Crystal record: W3Zn2CdAl6 (Fmmm)

W3Zn2CdAl6 was modelled from WZnAl2 (I4/mmm) by replacing 33.3% of the Zn by Cd in an ordered pattern.

The geometry is from r2SCAN (our DFT code, 500 eV cutoff) under symmetry constraints. Values from PBEsol (our DFT code) and the machine-learned potential PET-OMat-S follow a separate relaxation.

Computing times, on virtual CPUs of a shared AMD EPYC server
Method | k-points | One run
r2SCAN (our DFT code) | 7×7×7 | 2 min on 1 CPU
r2SCAN (VASP) | 7×7×7 | not given
PBEsol (our DFT code) | 7×7×7 | 95 s on 1 CPU
r2SCAN+SOC (our DFT code) | 7×7×7 | 2 min on 2 CPUs
HSE06 (our DFT code) | 7×7×7 | 92 s on 8 CPUs
HSE12s (our DFT code) | 7×7×7 | 97 s on 8 CPUs
PET-OMat-S | n/a | under 1 s on 1 CPU
One run is the wall time to compute the 12-atom cell from scratch, at fixed geometry with those k-points, plus any analysis of its bands, orbitals and charges, which differs between methods.

The density of states is a broadened average over interpolated bands, and can be 20% or more from the value at the Fermi level itself.

The crystal is orthorhombic (Fmmm). Its primitive cell in fractional coordinates:
a, b, c = 4.946, 4.946, 8.55 Å; α, β, γ = 99.98°, 80.02°, 66.38°
Al 0.5812 0.9188 0.8376
Al 0.9167 0.5833 0.1667
Al 0.2521 0.2479 0.4957
Al 0.0812 0.4188 0.8376
Al 0.4167 0.0833 0.1667
Al 0.7521 0.7479 0.4957
Cd 0.1667 0.8333 0.6667
Zn 0.5012 0.4988 0.9977
Zn 0.8322 0.1678 0.3356
W 0.996 0.004 0.0081
W 0.3374 0.6626 0.3253
W 0.6667 0.3333 0.6667

At 0 K, r2SCAN finds no imaginary vibration at the zone centre. Its r2SCAN energy of mixing from WZnAl2 and WCdAl2 in the I4/mmm structure is +13 meV/atom.

Formation energy (eV/atom): r2SCAN gives −0.043, PBEsol gives −0.024, PET-OMat-S gives 0.001
Volume per atom (Å³): r2SCAN gives 15.15, PBEsol gives 15.03, PET-OMat-S gives 15.52
Bulk modulus (GPa): PBEsol gives 158, PET-OMat-S gives 142
Density of states within 0.4 eV of E_F (states/eV per atom): r2SCAN gives 0.09, PBEsol gives 0.14
Shear modulus (GPa): PBEsol gives 104, PET-OMat-S gives 102

It has no band gap in r2SCAN, and the states at the Fermi level are mainly W d. It has none in HSE06 or HSE12s either.